Computed properties of NbTa2C2 (R-3m)

NbTa2C2 was modelled from TiV2C2 (R-3m) by replacing Ti by Hf, then replacing Hf by Nb, then replacing V by Ta.

Method
Structure relaxed by r2SCAN in our DFT code. Relaxed separately: the hybrid HSE06 (our DFT code) and PBEsol (our DFT code).

Computing times, on virtual CPUs of a shared AMD EPYC server
Method | k-points | One run
r2SCAN (our DFT code) | 15×15×15 | 55 s on 1 CPU
PBEsol (our DFT code) | 15×15×15 | 40 s on 1 CPU
r2SCAN+SOC (our DFT code) | 15×15×15 | 73 s on 2 CPUs
OFR2 (VASP) | 15×15×15 | not given
HSE06 (our DFT code) | 12×12×12 | 29 s on 8 CPUs
RPA@r2SCAN (VASP) | n/a | not given
PBEsol+DMFT (w2dynamics) | 12×12×12 | not given
One run is the wall time to compute the 5-atom cell from scratch, at fixed geometry with those k-points, plus any analysis of its bands, orbitals and charges, which differs between methods. The RPA's time for a cell covers about twenty starts of its program, on the primitive cell and several k-meshes, which count as one run. DMFT's k-points and times are for primitive cells, which can have fewer atoms, and one run covers its bands and all the iterations of its loop.

The formation energy's elemental references include diamond-cubic C. HSE06 tends to make a metal's bands too wide and its moments too large, so a GGA is often nearer to measurement. The density of states is a broadened average over interpolated bands, and can be 20% or more from the value at the Fermi level itself.

Structure
The crystal is trigonal (R-3m). Its primitive cell in POSCAR format:
NbTa2C2
1.0
-1.573 2.7244 0
1.573 2.7244 0
-1.573 -0.9081 -7.4689
C Nb Ta
2 1 2
Direct
0.3931 0.2138 0.8207
0.6069 0.7862 0.1793
0 0 0
0.221 0.5581 0.3371
0.779 0.4419 0.6629

Properties
Property | r2SCAN | HSE06 | PBEsol
Formation energy (eV/atom) | −0.736 | −0.771 | −0.676
Volume per atom (Å³) | 12.80 | 12.67 | 12.58
Bulk modulus (GPa) | n/a | 290 | 281
Density of states at E_F (states/eV per atom) | 0.30 | 0.23 | 0.32
Shear modulus (GPa) | n/a | 190 | 172
Debye temperature from elasticity (K) | n/a | 550 | 525

It has no band gap in r2SCAN, and the states at the Fermi level are mainly Ta d and Nb d. It has none in HSE06 either. The machine-learned potential PET-OMAD-S disagrees on the shear modulus, giving 124 GPa. Dynamical mean-field theory (PBEsol+DMFT in w2dynamics; U = 3 eV and J = 0.48 eV on Nb d) describes the paramagnet at 600 K. Such results depend on U and J. The paramagnet is a Fermi liquid. It has a mass enhancement of 1.0 and no large unscreened d moment.

Stability
At 0 K, r2SCAN finds no imaginary vibration at the zone centre. The RPA's numerical error is about 5 meV per atom in a crystal with a clear gap and 15 in one without, or at times three times that, so it doesn't resolve smaller differences. In RPA@r2SCAN (VASP), at the r2SCAN geometry, this crystal's formation energy from the elements is −0.704 eV/atom.